Trigonal Nb3Co3Al2 from first principles

Nb3Co3Al2 was derived from Mo3Co3Al2 (R32; itself made from Mo3Al by substitution) by replacing Mo by Nb.

Structure relaxed by r2SCAN in our DFT code. Relaxed separately: the hybrid HSE06 (our DFT code), PBEsol (our DFT code) and the machine-learned potential MACE-MPA-0.

Computing times, on virtual CPUs of a shared AMD EPYC server
Method | k-points | One run
r2SCAN (our DFT code) | 8×8×8 | 90 s on 1 CPU
r2SCAN (VASP) | 8×8×8 | not given
PBEsol (our DFT code) | 8×8×8 | 58 s on 1 CPU
r2SCAN (our DFT code, second run) | 8×8×8 | 70 s on 1 CPU
HSE06 (our DFT code) | 7×7×7 | 1.7 min on 6 CPUs
MACE-MPA-0 | n/a | under 1 s on 1 CPU
One run is the wall time to compute the 8-atom cell from scratch, at fixed geometry with those k-points, plus any analysis of its bands, orbitals and charges, which differs between methods.

The properties listed below are for a state with no moment on Co. HSE06 tends to make a metal's bands too wide and its moments too large, so a GGA is often nearer to measurement. The density of states is a broadened average over interpolated bands, and can be 20% or more from the value at the Fermi level itself.

data_Nb3Co3Al2
_symmetry_space_group_name_H-M 'R32'
_symmetry_Int_Tables_number 155
_cell_length_a 7.111
_cell_length_b 7.111
_cell_length_c 7.744
_cell_angle_alpha 90
_cell_angle_beta 90
_cell_angle_gamma 120
loop_
_atom_site_label
_atom_site_fract_x
_atom_site_fract_y
_atom_site_fract_z
Al1 0 0 0.2012
Co1 0 0.2949 0
Nb1 0 0.7552 0.5

Property | r2SCAN | HSE06 | PBEsol | MACE-MPA-0
Formation energy (eV/atom) | −0.098 | 0.074 | −0.197 | −0.166
Volume per atom (Å³) | 14.13 | 13.93 | 13.93 | 14.52
Bulk modulus (GPa) | n/a | n/a | n/a | 191
Density of states at E_F (states/eV per atom) | 0.76 | 0.52 | 0.80 | n/a

It has no band gap in r2SCAN, and the states at the Fermi level are mainly Co d and Nb d. It has none in HSE06 either.

At 0 K, MACE-MPA-0 finds no imaginary vibration in a supercell of 64 atoms.